Relaxed structures: RhB

Films of RhB with (10-10) faces were cut to different thicknesses. Each has the bulk's composition, and bare surfaces. The in-plane lattice was held at the bulk's, and all atoms relaxed.

RhB (P63/mmc), relaxed in PBEsol (GPAW):
{"group": "P6_3/mmc", "cell": {"a": 3.369, "c": 4.085}, "sites": [["B", "2a", 0, 0, 0], ["Rh", "2c", "1/3", "2/3", 0.25]]}

The (10-10) surface of RhB (P63/mmc), 5.8 Å film, relaxed in PBEsol (GPAW):
8
Lattice="3.3686 0 0 0 4.0855 0 0 0 17.848" pbc="T T F"
Rh 0 1.021 6.573
B 1.684 0.056 7.482
B 1.684 1.987 7.482
Rh 0 3.064 8.383
Rh 1.684 1.021 9.465
B 0 2.099 10.366
B 0 4.029 10.366
Rh 1.684 3.064 11.275

The (10-10) surface of RhB (P63/mmc), 8.7 Å film, relaxed in PBEsol (GPAW):
12
Lattice="3.3686 0 0 0 4.0855 0 0 0 20.7568" pbc="T T F"
Rh 0 1.021 6.586
B 1.684 0.043 7.47
B 1.684 2 7.47
Rh 0 3.064 8.408
Rh 1.684 1.021 9.425
B 0 0 10.378
B 0 2.043 10.378
Rh 1.684 3.064 11.331
Rh 0 1.021 12.349
B 1.684 2.086 13.286
B 1.684 4.042 13.286
Rh 0 3.064 14.171

The (10-10) surface of RhB (P63/mmc), 11.6 Å film, relaxed in PBEsol (GPAW):
16
Lattice="3.3686 0 0 0 4.0855 0 0 0 23.6656" pbc="T T F"
Rh 0 1.021 6.579
B 1.684 0.045 7.462
B 1.684 1.998 7.462
Rh 0 3.064 8.396
Rh 1.684 1.021 9.429
B 0 2.06 10.365
B 0 4.068 10.365
Rh 1.684 3.064 11.366
Rh 0 1.021 12.3
B 1.684 0.017 13.3
B 1.684 2.026 13.3
Rh 0 3.064 14.237
Rh 1.684 1.021 15.269
B 0 2.088 16.203
B 0 4.04 16.203
Rh 1.684 3.064 17.086
